Monoclinic Tl2MnO2F from first principles

The starting structure is that of Li2VO2F (P-3m1), with V replaced by Mn, and Li replaced by Tl.

VASP relaxed the atoms and the lattice in PBE+U, with PBE PAW potentials (O, F, Mn_pv, Tl_d), a 520 eV cutoff, Gaussian smearing of 0.05 eV, U = 3.9 eV on Mn d and 7×4×1 k-points along the computed cell's own vectors. r2SCAN was run once at that geometry, with no U, from the same starting spins. The spins are collinear and spin–orbit coupling is left out, so no moment has an orbital part. An atom's moment is the part within a sphere round it, so the atoms' moments needn't add up to the cell's. In a test, such moments on V to Ni lay typically 0.2 to 0.4 μB from measured ordered moments. In a test, a search of spin orders like the one below ended with antiparallel spins for three in four known antiferromagnets, and with parallel ones for seven in eight ferromagnets.

Computing times, on virtual CPUs of a shared server
Method | k-points | Work | Runs | Total CPU time
PBE+U (VASP) | 7×4×1 | 1 cell of 24 atoms, relaxed | 14 | 11 h
r2SCAN (VASP) | 7×4×1 | 1 cell of 24 atoms, fixed geometry | 1 | 2.2 h
A total includes any relaxation, mostly from another method's geometry, and further runs for band edges, spin states, other properties or references, whose cells and meshes can differ.

A machine-learned potential finds that the relaxed structure, once disturbed, distorts and gains about 55 meV per atom or more. The atoms moved far, or the cell changed much in shape, as it relaxed. So its bonds may not be those of the starting structure. In a metal, r2SCAN tends to overstate moments. The PBE+U formation energy is against the pure elements, each relaxed by the same method but with no U on Mn. It includes the fitted corrections of Wang et al. (2021) that the Materials Project uses: −0.687 eV for each O, −0.462 eV for each F and −1.668 eV for each Mn. In a test on known compounds, such values lay typically 0.05 eV per atom from measured enthalpies, and over 0.18 in one case of ten. It doesn't show whether the crystal is stable against other compounds.

The crystal is monoclinic (C2/m). Its 24-atom cell in fractional coordinates:
a, b, c = 3.369, 6.134, 19.244 Å; α, β, γ = 91.24°, 90°, 90°
O 0.5 0.1872 0.0654
O 0 0.9619 0.191
O 0 0.0381 0.809
O 0 0.3128 0.9346
O 0 0.6872 0.0654
O 0.5 0.4619 0.191
O 0.5 0.5381 0.809
O 0.5 0.8128 0.9346
F 0.5 0.1835 0.5988
F 0 0.3165 0.4012
F 0 0.6835 0.5988
F 0.5 0.8165 0.4012
Mn 0.5 0.2182 0.8474
Mn 0 0.2818 0.1526
Mn 0 0.7182 0.8474
Mn 0.5 0.7818 0.1526
Tl 0.5 0.1228 0.3027
Tl 0 0 0
Tl 0 0 0.5
Tl 0 0.3772 0.6973
Tl 0 0.6228 0.3027
Tl 0.5 0.5 0
Tl 0.5 0.5 0.5
Tl 0.5 0.8772 0.6973

Spin moments in μB, in the same order of atoms:
PBE+U: 0.01 0.00 0.00 −0.01 −0.01 0.00 0.00 0.01 0.00 0.00 0.00 0.00 4.56 −4.56 −4.56 4.56 0.00 −0.02 0.00 0.00 0.00 0.02 0.00 0.00
r2SCAN: 0.01 0.02 0.02 −0.01 −0.01 −0.02 −0.02 0.01 0.00 0.00 0.00 0.00 4.42 −4.42 −4.42 4.42 0.01 −0.03 0.00 −0.01 −0.01 0.03 0.00 0.01

Property | Method and value
Net spin moment of the 24-atom cell | PBE+U gives 0.00 μB, r2SCAN gives 0.00 μB
Formation energy | PBE+U gives −1.530 eV/atom
Volume | PBE+U gives 16.57 Å³ per atom

In PBE+U the state given has antiparallel spins that cancel, and no gap or one of under 0.1 eV. Its spins started with sizes of 5 μB on Mn. The cell was doubled to hold this order. The crystal was first relaxed from a start with parallel spins, and two other patterns of signs were then tried at that geometry. The lower lay 22 meV per atom of Mn below the first state, so it was relaxed in its turn and is the one given. The first had parallel spins, with a net moment of 19.82 μB for this cell. An order that wasn't tried may lie lower. The relaxation kept the symmetry of the atoms and their starting spins. Any distortions of under 0.02 Å were then averaged out. The crystal started in the space group P-3m1 and ended in C2/m. That change may belong to this one state at 0 K, and need not be seen in a sample.